Crystal record: CaZrP2 (R3m)

The starting structure is a calculated one from the Alexandria database (agm005125068).

We optimised the atoms and lattice with plane-wave r2SCAN in our DFT code, keeping the symmetry. We then ran SOGGA (VASP) on the result. For comparison we relaxed it with PBEsol (our DFT code) and the machine-learned potential PET-OMAD-S.

Computing times, on virtual CPUs of a shared AMD EPYC server
Method | k-points | One run
r2SCAN (our DFT code) | 11×11×11 | 56 s on 1 CPU
r2SCAN (VASP) | 11×11×11 | not given
PBEsol (our DFT code) | 11×11×11 | 38 s on 1 CPU
SOGGA (VASP) | 11×11×11 | not given
r2SCAN+SOC (our DFT code) | 11×11×11 | 1.7 min on 1 CPU
HSE06 (our DFT code) | 10×10×10 | 51 s on 6 CPUs
PET-OMAD-S | n/a | under 1 s on 1 CPU
One run is the wall time to compute the 4-atom cell from scratch, at fixed geometry with those k-points, plus any analysis of its bands, orbitals and charges, which differs between methods.

The formation energy's elemental references include orthorhombic P. SOGGA is a GGA for solids, which keeps the gradient expansion to second order. The density of states is a broadened average over interpolated bands, and can be 20% or more from the value at the Fermi level itself.

Property | Method and value
Formation energy (eV/atom) | r2SCAN gives −1.391, PBEsol gives −1.235, PET-OMAD-S gives −1.233
Volume per atom (Å³) | r2SCAN gives 21.68, PBEsol gives 20.83, PET-OMAD-S gives 20.98
Bulk modulus (GPa) | PBEsol gives 85, PET-OMAD-S gives 82
Density of states at E_F (states/eV per atom) | r2SCAN gives 0.15, PBEsol gives 0.21, SOGGA gives 0.22
Shear modulus (GPa) | PBEsol gives 46, PET-OMAD-S gives 38
Debye temperature from elasticity (K) | PBEsol gives 418, PET-OMAD-S gives 381

It has no band gap in r2SCAN, and the states at the Fermi level are mainly P p and Zr d. It has none in HSE06 either.

At 0 K, PBEsol finds no imaginary vibration at the zone centre.

data_CaZrP2
_symmetry_space_group_name_H-M 'R3m'
_symmetry_Int_Tables_number 160
_cell_length_a 3.836
_cell_length_b 3.836
_cell_length_c 20.417
_cell_angle_alpha 90
_cell_angle_beta 90
_cell_angle_gamma 120
loop_
_atom_site_label
_atom_site_fract_x
_atom_site_fract_y
_atom_site_fract_z
P1 0 0 0.5769
P2 0 0 0.7631
Ca1 0 0 0.0002
Zr1 0 0 0.1715